Relaxed structures: TiVO4

Films of TiVO4 with (100) faces were cut to different thicknesses. Each has the bulk's composition, and bare surfaces. The in-plane lattice was held at the bulk's, and all atoms relaxed.

TiVO4 (I-4m2), spin-polarized, relaxed in PBEsol (GPAW):
{"group": "I-4m2", "cell": {"a": 3.754, "c": 9.388}, "sites": [["O", "4e", 0, 0, 0.2062], ["O", "4f", 0, 0.5, 0.5364], ["Ti", "2d", 0, 0.5, 0.75], ["V", "2a", 0, 0, 0]]}

The (100) surface of TiVO4 (I-4m2), 3.7 Å film, spin-polarized, relaxed in PBEsol (GPAW):
12
Lattice="9.3871 0 0 0 3.7542 0 0 0 14.8717" pbc="T T F"
O 0.529 0 6.318
O 6.408 1.877 6.392
O 2.762 1.877 6.457
O 4.375 0 6.661
Ti 2.395 0 6.839
V 4.652 1.877 6.951
V 9.345 0 7.921
Ti 7.088 1.877 8.033
O 9.069 1.877 8.211
O 7.456 0 8.414
O 1.714 0 8.479
O 5.223 1.877 8.554

The (100) surface of TiVO4 (I-4m2), 5.6 Å film, spin-polarized, relaxed in PBEsol (GPAW):
18
Lattice="9.3871 0 0 0 3.7542 0 0 0 16.7434" pbc="T T F"
O 2.667 1.877 6.09
O 4.368 0 6.265
Ti 2.333 0 6.534
O 0.533 0 6.564
V 4.636 1.877 6.659
O 6.392 1.877 6.749
V 0.148 0 8.372
O 2.276 0 8.372
O 7.638 0 8.372
O 4.342 1.877 8.372
Ti 7.284 1.877 8.372
O 9.205 1.877 8.372
O 6.392 1.877 9.995
V 4.636 1.877 10.085
O 0.533 0 10.18
Ti 2.333 0 10.209
O 4.368 0 10.479
O 2.667 1.877 10.654

The (100) surface of TiVO4 (I-4m2), 7.5 Å film, spin-polarized, relaxed in PBEsol (GPAW):
24
Lattice="9.3871 0 0 0 3.7542 0 0 0 18.6151" pbc="T T F"
O 2.781 1.877 6.238
O 0.551 0 6.431
O 6.359 1.877 6.445
O 4.375 0 6.505
Ti 2.404 0 6.681
V 4.661 1.877 6.813
V -0.001 0 8.094
O 7.447 0 8.2
Ti 7.066 1.877 8.197
O 8.983 1.877 8.214
O 2.042 0 8.431
O 4.96 1.877 8.51
O 0.267 0 10.105
O 6.735 1.877 10.184
Ti 2.372 0 10.418
O 4.29 0 10.401
O 2.754 1.877 10.415
V 4.693 1.877 10.521
V 9.354 0 11.802
Ti 7.098 1.877 11.934
O 9.068 1.877 12.11
O 1.666 0 12.17
O 5.245 1.877 12.184
O 7.475 0 12.377
